Relaxed structures: IrB3

In IrB3, every Ir atom was replaced by Pd, Pt or Au. Each began in the structure of IrB3, and the atoms and the lattice relaxed within its symmetry.

IrB3 (P-6m2), relaxed in LDA (VASP):
{"group": "P-6m2", "cell": {"a": 2.887, "c": 4.611}, "sites": [["B", "1b", 0, 0, 0.5], ["B", "2h", "1/3", "2/3", 0.3287], ["Ir", "1a", 0, 0, 0]]}

IrB3 (P-6m2), relaxed in MS-B86bl (VASP):
{"group": "P-6m2", "cell": {"a": 2.902, "c": 4.651}, "sites": [["B", "1b", 0, 0, 0.5], ["B", "2h", "1/3", "2/3", 0.3288], ["Ir", "1a", 0, 0, 0]]}

IrB3 (P-6m2), relaxed in r2SCAN+SOC (our DFT code):
{"group": "P-6m2", "cell": {"a": 2.918, "c": 4.611}, "sites": [["B", "1b", 0, 0, 0.5], ["B", "2h", "1/3", "2/3", 0.3278], ["Ir", "1a", 0, 0, 0]]}

IrB3 (P-6m2), relaxed in HSE06 (our DFT code):
{"group": "P-6m2", "cell": {"a": 2.912, "c": 4.583}, "sites": [["B", "1b", 0, 0, 0.5], ["B", "2h", "1/3", "2/3", 0.3273], ["Ir", "1a", 0, 0, 0]]}

PdB3 (P-6m2), relaxed in r2SCAN (our DFT code):
{"group": "P-6m2", "cell": {"a": 2.921, "c": 4.695}, "sites": [["B", "1b", 0, 0, 0.5], ["B", "2h", "1/3", "2/3", 0.3347], ["Pd", "1a", 0, 0, 0]]}

PdB3 (P-6m2), relaxed in PBEsol (our DFT code):
{"group": "P-6m2", "cell": {"a": 2.906, "c": 4.668}, "sites": [["B", "1b", 0, 0, 0.5], ["B", "2h", "1/3", "2/3", 0.333], ["Pd", "1a", 0, 0, 0]]}

PdB3 (P-6m2), relaxed in LDA (VASP):
{"group": "P-6m2", "cell": {"a": 2.889, "c": 4.64}, "sites": [["B", "1b", 0, 0, 0.5], ["B", "2h", "1/3", "2/3", 0.3333], ["Pd", "1a", 0, 0, 0]]}

PdB3 (P-6m2), relaxed in MS-B86bl (VASP):
{"group": "P-6m2", "cell": {"a": 2.92, "c": 4.693}, "sites": [["B", "1b", 0, 0, 0.5], ["B", "2h", "1/3", "2/3", 0.3337], ["Pd", "1a", 0, 0, 0]]}

PdB3 (P-6m2), relaxed in r2SCAN+SOC (our DFT code):
{"group": "P-6m2", "cell": {"a": 2.92, "c": 4.697}, "sites": [["B", "1b", 0, 0, 0.5], ["B", "2h", "1/3", "2/3", 0.3349], ["Pd", "1a", 0, 0, 0]]}

PdB3 (P-6m2), relaxed in HSE06 (our DFT code):
{"group": "P-6m2", "cell": {"a": 2.909, "c": 4.683}, "sites": [["B", "1b", 0, 0, 0.5], ["B", "2h", "1/3", "2/3", 0.3353], ["Pd", "1a", 0, 0, 0]]}

PtB3 (P-6m2), relaxed in r2SCAN (our DFT code):
{"group": "P-6m2", "cell": {"a": 2.971, "c": 4.644}, "sites": [["B", "1b", 0, 0, 0.5], ["B", "2h", "1/3", "2/3", 0.3317], ["Pt", "1a", 0, 0, 0]]}

PtB3 (P-6m2), relaxed in PBEsol (our DFT code):
{"group": "P-6m2", "cell": {"a": 2.955, "c": 4.634}, "sites": [["B", "1b", 0, 0, 0.5], ["B", "2h", "1/3", "2/3", 0.3307], ["Pt", "1a", 0, 0, 0]]}

PtB3 (P-6m2), relaxed in LDA (VASP):
{"group": "P-6m2", "cell": {"a": 2.939, "c": 4.619}, "sites": [["B", "1b", 0, 0, 0.5], ["B", "2h", "1/3", "2/3", 0.3315], ["Pt", "1a", 0, 0, 0]]}

PtB3 (P-6m2), relaxed in MS-B86bl (VASP):
{"group": "P-6m2", "cell": {"a": 2.961, "c": 4.653}, "sites": [["B", "1b", 0, 0, 0.5], ["B", "2h", "1/3", "2/3", 0.3313], ["Pt", "1a", 0, 0, 0]]}

PtB3 (P-6m2), relaxed in r2SCAN+SOC (our DFT code):
{"group": "P-6m2", "cell": {"a": 2.968, "c": 4.646}, "sites": [["B", "1b", 0, 0, 0.5], ["B", "2h", "1/3", "2/3", 0.3319], ["Pt", "1a", 0, 0, 0]]}

PtB3 (P-6m2), relaxed in HSE06 (our DFT code):
{"group": "P-6m2", "cell": {"a": 2.956, "c": 4.641}, "sites": [["B", "1b", 0, 0, 0.5], ["B", "2h", "1/3", "2/3", 0.3323], ["Pt", "1a", 0, 0, 0]]}

AuB3 (P-6m2), unstable to distortion according to a learned potential, relaxed in r2SCAN (our DFT code):
{"group": "P-6m2", "cell": {"a": 2.98, "c": 4.907}, "sites": [["Au", "1a", 0, 0, 0], ["B", "1b", 0, 0, 0.5], ["B", "2h", "1/3", "2/3", 0.3431]]}

AuB3 (P-6m2), unstable to distortion according to a learned potential, relaxed in PBEsol (our DFT code):
{"group": "P-6m2", "cell": {"a": 2.965, "c": 4.873}, "sites": [["Au", "1a", 0, 0, 0], ["B", "1b", 0, 0, 0.5], ["B", "2h", "1/3", "2/3", 0.3413]]}

AuB3 (P-6m2), unstable to distortion according to a learned potential, relaxed in LDA (VASP):
{"group": "P-6m2", "cell": {"a": 2.949, "c": 4.846}, "sites": [["Au", "1a", 0, 0, 0], ["B", "1b", 0, 0, 0.5], ["B", "2h", "1/3", "2/3", 0.3415]]}

AuB3 (P-6m2), unstable to distortion according to a learned potential, relaxed in MS-B86bl (VASP):
{"group": "P-6m2", "cell": {"a": 2.977, "c": 4.882}, "sites": [["Au", "1a", 0, 0, 0], ["B", "1b", 0, 0, 0.5], ["B", "2h", "1/3", "2/3", 0.3411]]}

AuB3 (P-6m2), unstable to distortion according to a learned potential, relaxed in r2SCAN+SOC (our DFT code):
{"group": "P-6m2", "cell": {"a": 2.98, "c": 4.89}, "sites": [["Au", "1a", 0, 0, 0], ["B", "1b", 0, 0, 0.5], ["B", "2h", "1/3", "2/3", 0.3424]]}

AuB3 (P-6m2), unstable to distortion according to a learned potential, relaxed in HSE06 (our DFT code):
{"group": "P-6m2", "cell": {"a": 2.964, "c": 4.911}, "sites": [["Au", "1a", 0, 0, 0], ["B", "1b", 0, 0, 0.5], ["B", "2h", "1/3", "2/3", 0.3436]]}

AuB3 (P-6m2), held on the lattice of IrB3, relaxed in r2SCAN (our DFT code):
{"group": "P-6m2", "cell": {"a": 2.916, "c": 4.615}, "sites": [["Au", "1a", 0, 0, 0], ["B", "1b", 0, 0, 0.5], ["B", "2h", "1/3", "2/3", 0.3364]]}

AuB3 (P-6m2), held on the lattice of IrB3, relaxed in PBEsol (our DFT code):
{"group": "P-6m2", "cell": {"a": 2.902, "c": 4.614}, "sites": [["Au", "1a", 0, 0, 0], ["B", "1b", 0, 0, 0.5], ["B", "2h", "1/3", "2/3", 0.3357]]}

AuB3 (P-6m2), held on the lattice of IrB3, relaxed in LDA (VASP):
{"group": "P-6m2", "cell": {"a": 2.887, "c": 4.611}, "sites": [["Au", "1a", 0, 0, 0], ["B", "1b", 0, 0, 0.5], ["B", "2h", "1/3", "2/3", 0.3365]]}

AuB3 (P-6m2), held on the lattice of IrB3, relaxed in MS-B86bl (VASP):
{"group": "P-6m2", "cell": {"a": 2.902, "c": 4.65}, "sites": [["Au", "1a", 0, 0, 0], ["B", "1b", 0, 0, 0.5], ["B", "2h", "1/3", "2/3", 0.3363]]}

AuB3 (P-6m2), held on the lattice of IrB3, relaxed in r2SCAN+SOC (our DFT code):
{"group": "P-6m2", "cell": {"a": 2.918, "c": 4.611}, "sites": [["Au", "1a", 0, 0, 0], ["B", "1b", 0, 0, 0.5], ["B", "2h", "1/3", "2/3", 0.3361]]}

AuB3 (P-6m2), held on the lattice of IrB3, relaxed in HSE06 (our DFT code):
{"group": "P-6m2", "cell": {"a": 2.911, "c": 4.584}, "sites": [["Au", "1a", 0, 0, 0], ["B", "1b", 0, 0, 0.5], ["B", "2h", "1/3", "2/3", 0.336]]}
